Relaxed structures: Cu8SnGe

A uniaxial stress strained Cu8SnGe along [110]. Positive strain is tensile. The atoms and the rest of the lattice relaxed, so that the only stress is the imposed one.

Cu8SnGe (P422), relaxed in PBEsol (GPAW):
{"group": "P422", "cell": {"a": 4.853, "c": 5.931}, "sites": [["Cu", "8p", 0.1793, 0.3307, 0.3186], ["Ge", "1c", 0.5, 0.5, 0], ["Sn", "1a", 0, 0, 0]]}

Cu8SnGe (P422), relaxed in PBEsol+SOC (our DFT code):
{"group": "P422", "cell": {"a": 4.835, "c": 5.922}, "sites": [["Cu", "8p", 0.1793, 0.3309, 0.3193], ["Ge", "1c", 0.5, 0.5, 0], ["Sn", "1a", 0, 0, 0]]}

Cu8SnGe (P422), relaxed in r2SCAN+SOC (our DFT code):
{"group": "P422", "cell": {"a": 4.88, "c": 5.902}, "sites": [["Cu", "8p", 0.179, 0.3324, 0.3187], ["Ge", "1c", 0.5, 0.5, 0], ["Sn", "1a", 0, 0, 0]]}

Cu8SnGe (P422), -0.5% uniaxial strain along [110], relaxed in r2SCAN (our DFT code):
{"group": "C222", "cell": {"a": 6.867, "b": 6.905, "c": 5.92}, "sites": [["Cu", "8l", 0.0762, 0.2556, 0.6813], ["Cu", "8l", 0.2445, 0.4235, 0.3192], ["Ge", "2b", 0, 0.5, 0], ["Sn", "2a", 0, 0, 0]]}

Cu8SnGe (P422), -0.5% uniaxial strain along [110], relaxed in PBEsol (GPAW):
{"group": "C222", "cell": {"a": 6.829, "b": 6.869, "c": 5.946}, "sites": [["Cu", "8l", 0.0753, 0.2549, 0.6815], ["Cu", "8l", 0.2452, 0.4245, 0.3191], ["Ge", "2b", 0, 0.5, 0], ["Sn", "2a", 0, 0, 0]]}

Cu8SnGe (P422), -0.5% uniaxial strain along [110], relaxed in PBEsol+SOC (our DFT code):
{"group": "C222", "cell": {"a": 6.803, "b": 6.844, "c": 5.938}, "sites": [["Cu", "8l", 0.0753, 0.255, 0.6808], ["Cu", "8l", 0.2451, 0.4244, 0.3197], ["Ge", "2b", 0, 0.5, 0], ["Sn", "2a", 0, 0, 0]]}

Cu8SnGe (P422), -0.5% uniaxial strain along [110], relaxed in r2SCAN+SOC (our DFT code):
{"group": "C222", "cell": {"a": 6.867, "b": 6.904, "c": 5.919}, "sites": [["Cu", "8l", 0.0762, 0.2556, 0.6813], ["Cu", "8l", 0.2445, 0.4236, 0.3192], ["Ge", "2b", 0, 0.5, 0], ["Sn", "2a", 0, 0, 0]]}

Cu8SnGe (P422), -0.5% uniaxial strain along [110], relaxed in HSE06 (our DFT code):
{"group": "C222", "cell": {"a": 6.962, "b": 6.998, "c": 5.951}, "sites": [["Cu", "8l", 0.0766, 0.2556, 0.6835], ["Cu", "8l", 0.2446, 0.4231, 0.317], ["Ge", "2b", 0, 0.5, 0], ["Sn", "2a", 0, 0, 0]]}

Cu8SnGe (P422), +0.5% uniaxial strain along [110], relaxed in r2SCAN (our DFT code):
{"group": "C222", "cell": {"a": 6.899, "b": 6.936, "c": 5.885}, "sites": [["Cu", "8l", 0.0769, 0.2559, 0.6818], ["Cu", "8l", 0.2442, 0.4228, 0.3187], ["Ge", "2b", 0, 0.5, 0], ["Sn", "2a", 0, 0, 0]]}

Cu8SnGe (P422), +0.5% uniaxial strain along [110], relaxed in PBEsol (GPAW):
{"group": "C222", "cell": {"a": 6.857, "b": 6.898, "c": 5.915}, "sites": [["Cu", "8l", 0.0759, 0.2552, 0.6819], ["Cu", "8l", 0.2449, 0.4238, 0.3186], ["Ge", "2b", 0, 0.5, 0], ["Sn", "2a", 0, 0, 0]]}

Cu8SnGe (P422), +0.5% uniaxial strain along [110], relaxed in PBEsol+SOC (our DFT code):
{"group": "C222", "cell": {"a": 6.832, "b": 6.871, "c": 5.907}, "sites": [["Cu", "8l", 0.076, 0.2553, 0.6812], ["Cu", "8l", 0.2448, 0.4238, 0.3193], ["Ge", "2b", 0, 0.5, 0], ["Sn", "2a", 0, 0, 0]]}

Cu8SnGe (P422), +0.5% uniaxial strain along [110], relaxed in r2SCAN+SOC (our DFT code):
{"group": "C222", "cell": {"a": 6.898, "b": 6.936, "c": 5.885}, "sites": [["Cu", "8l", 0.0769, 0.2559, 0.6818], ["Cu", "8l", 0.2442, 0.4228, 0.3188], ["Ge", "2b", 0, 0.5, 0], ["Sn", "2a", 0, 0, 0]]}

Cu8SnGe (P422), +0.5% uniaxial strain along [110], relaxed in HSE06 (our DFT code):
{"group": "C222", "cell": {"a": 6.995, "b": 7.032, "c": 5.918}, "sites": [["Cu", "8l", 0.0773, 0.2559, 0.684], ["Cu", "8l", 0.2442, 0.4224, 0.3166], ["Ge", "2b", 0, 0.5, 0], ["Sn", "2a", 0, 0, 0]]}

Cu8SnGe (P422), +1% uniaxial strain along [110], relaxed in r2SCAN (our DFT code):
{"group": "C222", "cell": {"a": 6.896, "b": 6.971, "c": 5.869}, "sites": [["Cu", "8l", 0.0771, 0.2562, 0.6823], ["Cu", "8l", 0.2441, 0.4223, 0.3188], ["Ge", "2b", 0, 0.5, 0], ["Sn", "2a", 0, 0, 0]]}

Cu8SnGe (P422), +1% uniaxial strain along [110], relaxed in PBEsol (GPAW):
{"group": "C222", "cell": {"a": 6.852, "b": 6.932, "c": 5.898}, "sites": [["Cu", "8l", 0.0761, 0.2554, 0.6825], ["Cu", "8l", 0.2448, 0.4233, 0.3187], ["Ge", "2b", 0, 0.5, 0], ["Sn", "2a", 0, 0, 0]]}

Cu8SnGe (P422), +1% uniaxial strain along [110], relaxed in PBEsol+SOC (our DFT code):
{"group": "C222", "cell": {"a": 6.827, "b": 6.906, "c": 5.891}, "sites": [["Cu", "8l", 0.0762, 0.2555, 0.6817], ["Cu", "8l", 0.2447, 0.4233, 0.3193], ["Ge", "2b", 0, 0.5, 0], ["Sn", "2a", 0, 0, 0]]}

Cu8SnGe (P422), +1% uniaxial strain along [110], relaxed in r2SCAN+SOC (our DFT code):
{"group": "C222", "cell": {"a": 6.895, "b": 6.97, "c": 5.869}, "sites": [["Cu", "8l", 0.0771, 0.2562, 0.6823], ["Cu", "8l", 0.2441, 0.4223, 0.3188], ["Ge", "2b", 0, 0.5, 0], ["Sn", "2a", 0, 0, 0]]}

Cu8SnGe (P422), +1% uniaxial strain along [110], relaxed in HSE06 (our DFT code):
{"group": "C222", "cell": {"a": 6.995, "b": 7.067, "c": 5.901}, "sites": [["Cu", "8l", 0.0775, 0.2562, 0.6845], ["Cu", "8l", 0.2441, 0.4219, 0.3166], ["Ge", "2b", 0, 0.5, 0], ["Sn", "2a", 0, 0, 0]]}

Cu8SnGe (P422), +1% uniaxial strain along [110], other dimensions held, relaxed in r2SCAN (our DFT code):
{"group": "C222", "cell": {"a": 6.902, "b": 6.971, "c": 5.902}, "sites": [["Cu", "8l", 0.0769, 0.256, 0.6818], ["Cu", "8l", 0.2442, 0.4226, 0.3191], ["Ge", "2b", 0, 0.5, 0], ["Sn", "2a", 0, 0, 0]]}

Cu8SnGe (P422), +1% uniaxial strain along [110], other dimensions held, relaxed in PBEsol (GPAW):
{"group": "C222", "cell": {"a": 6.863, "b": 6.932, "c": 5.93}, "sites": [["Cu", "8l", 0.0759, 0.2553, 0.682], ["Cu", "8l", 0.2449, 0.4236, 0.319], ["Ge", "2b", 0, 0.5, 0], ["Sn", "2a", 0, 0, 0]]}

Cu8SnGe (P422), +1% uniaxial strain along [110], other dimensions held, relaxed in PBEsol+SOC (our DFT code):
{"group": "C222", "cell": {"a": 6.837, "b": 6.906, "c": 5.923}, "sites": [["Cu", "8l", 0.076, 0.2554, 0.6812], ["Cu", "8l", 0.2448, 0.4236, 0.3196], ["Ge", "2b", 0, 0.5, 0], ["Sn", "2a", 0, 0, 0]]}

Cu8SnGe (P422), +1% uniaxial strain along [110], other dimensions held, relaxed in r2SCAN+SOC (our DFT code):
{"group": "C222", "cell": {"a": 6.901, "b": 6.97, "c": 5.902}, "sites": [["Cu", "8l", 0.0768, 0.256, 0.6818], ["Cu", "8l", 0.2442, 0.4226, 0.3192], ["Ge", "2b", 0, 0.5, 0], ["Sn", "2a", 0, 0, 0]]}

Cu8SnGe (P422), +1% uniaxial strain along [110], other dimensions held, relaxed in HSE06 (our DFT code):
{"group": "C222", "cell": {"a": 6.997, "b": 7.067, "c": 5.934}, "sites": [["Cu", "8l", 0.0772, 0.256, 0.6841], ["Cu", "8l", 0.2442, 0.4222, 0.3169], ["Ge", "2b", 0, 0.5, 0], ["Sn", "2a", 0, 0, 0]]}
